Crystal record: Ba2YBiO6 (P4/mmm)

This crystal was derived from Ba2YBiO6 (Fm-3m) by rearranging the Y and Bi atoms into a pattern of space group P4/mmm.

The geometry is from PBEsol (Quantum ESPRESSO, 80 Ry cutoff) under symmetry constraints. Single-point runs followed with the hybrid HSEsol (VASP) and TPSS (VASP). Values from the machine-learned potential MACE-MPA-0+D3(BJ) follow a separate relaxation.

Computing times, on virtual CPUs of a shared server
Method | k-points | One run
PBEsol (Quantum ESPRESSO) | 4×4×6 | 1.8 min on 4 CPUs
TPSS (VASP) | 4×4×6 | not given
HSEsol (VASP) | 2×2×3 | not given
MACE-MPA-0+D3(BJ) | n/a | under 1 s on 1 CPU
One run is the wall time to compute the 10-atom cell from scratch, at fixed geometry with those k-points, plus any analysis of its bands, orbitals and charges, which differs between methods.

A machine-learned potential finds that this structure, once disturbed, distorts and gains at least 8 meV per atom. Spin-orbit coupling is left out of the properties listed below, though the crystal holds Bi.

data_Ba2YBiO6
_symmetry_space_group_name_H-M 'P4/mmm'
_symmetry_Int_Tables_number 123
_cell_length_a 6.046
_cell_length_b 6.046
_cell_length_c 4.341
_cell_angle_alpha 90
_cell_angle_beta 90
_cell_angle_gamma 90
loop_
_atom_site_label
_atom_site_fract_x
_atom_site_fract_y
_atom_site_fract_z
O1 0.2586 0.2586 0
O2 0 0 0.5
O3 0.5 0.5 0.5
Y1 0 0 0
Bi1 0.5 0.5 0
Ba1 0 0.5 0.5

Y has 6 O at 2.17 to 2.21 Å; Bi has 6 O at 2.06 to 2.17 Å.

At 0 K, MACE-MPA-0+D3(BJ) finds it unstable, with imaginary vibration at the zone centre (down to 103i cm⁻¹).

Property | Method and value
Band gap (eV) | PBEsol gives 0.42, HSEsol gives 1.85, TPSS gives 0.67
Formation energy (eV/atom) | PBEsol gives −2.435, MACE-MPA-0+D3(BJ) gives −2.607
Volume per atom (Å³) | PBEsol gives 15.87, MACE-MPA-0+D3(BJ) gives 16.23
Bulk modulus (GPa) | MACE-MPA-0+D3(BJ) gives 112

In PBEsol the gap is nearly direct; the valence edge is mainly O p and Y p; the conduction edge is mainly O p and Bi s. In VASP, PBEsol gives a band gap of 0.51 eV.